Relaxed structures: TiPBr

One point defect at a time was put into TiPBr: Ti-on-P antisite; Br-on-P antisite; Ti vacancy. The perfect cell has 27 atoms. Its lattice was held, and the atoms relaxed.

A neutral Ti-on-P antisite in TiPBr (P3m1), 27-atom cell, spin-polarized, relaxed in PBE+D3(BJ) (VASP):
27
Lattice="5.2359 -3.0229 5.8933 5.2359 3.0229 -5.8933 0 6.0459 5.8932" pbc="T T T"
P 6.947 2.121 -1.482
P 5.232 5.037 -1.473
P 3.404 2.069 -1.437
Ti 5.122 3.049 -0.107
Ti 8.523 3.137 -0.059
Ti 1.759 3.089 0.053
Ti 5.183 9.019 0.053
Br 5.197 0.997 1.611
Br 8.652 1.056 1.613
Br 6.913 4.067 1.637
Br 1.699 1.032 1.712
Br 3.489 4.091 1.656
Br 5.18 7.02 1.656
Ti 6.492 -1.736 3.941
P 3.379 1.988 4.411
P 6.928 1.95 4.457
P 5.212 5.049 4.45
P 1.653 5.082 4.457
P 8.754 5.112 4.457
Ti 5.119 2.957 5.635
Ti 6.977 6.176 5.635
Ti 8.764 2.998 5.652
Ti 3.491 6.043 5.737
Ti 1.663 3.104 5.787
Br 6.936 4.054 7.35
Br 5.154 1.043 7.506
Br 3.478 4.065 7.504

A neutral Br-on-P antisite in TiPBr (P3m1), 27-atom cell, spin-polarized, relaxed in PBE+D3(BJ) (VASP):
{"group": "R3m", "cell": {"a": 10.472, "c": 17.68}, "sites": [["Br", "3a", 0, 0, 0.8064], ["Br", "9b", 0.2187, 0.1094, 0.3161], ["Br", "9b", 0.2206, 0.1103, 0.9765], ["Br", "9b", 0.222, 0.4439, 0.3126], ["P", "3a", 0, 0, 0.1398], ["P", "3a", 0, 0, 0.4735], ["P", "18c", 0.0004, 0.3366, 0.8063], ["Ti", "9b", 0.0842, 0.5421, 0.5491], ["Ti", "9b", 0.1087, 0.2174, 0.2146], ["Ti", "9b", 0.1111, 0.5555, 0.2119]]}

A neutral Ti vacancy in TiPBr (P3m1), 27-atom cell, relaxed in PBE+D3(BJ) (VASP):
26
Lattice="5.2359 -3.0229 5.8933 5.2359 3.0229 -5.8933 0 6.0459 5.8932" pbc="T T T"
P 3.508 1.883 -1.487
P 7.09 2.115 -1.495
P 5.09 5.069 -1.516
Ti 5.224 3.028 -0.311
Ti 6.672 5.926 0.048
Ti 7.01 0.356 0.061
Ti 1.946 2.794 0.062
Br 1.758 0.793 1.444
Br 8.882 1.113 1.408
Br 5.037 7.127 1.38
Br 5.19 1.114 1.597
Br 6.936 3.948 1.567
Br 3.587 3.991 1.588
P 5.478 5.114 4.34
P 5.491 -0.138 4.357
P 6.689 1.733 4.45
P 2.46 4.308 4.403
P 3.462 2.352 4.468
P 7.589 4.647 4.489
Ti 3.497 0.31 5.709
Ti 8.472 2.743 5.719
Ti 5.377 3.236 5.826
Ti 3.738 5.968 5.751
Br 5.242 1.046 7.585
Br 3.541 4.011 7.613
Br 6.981 4.018 7.682
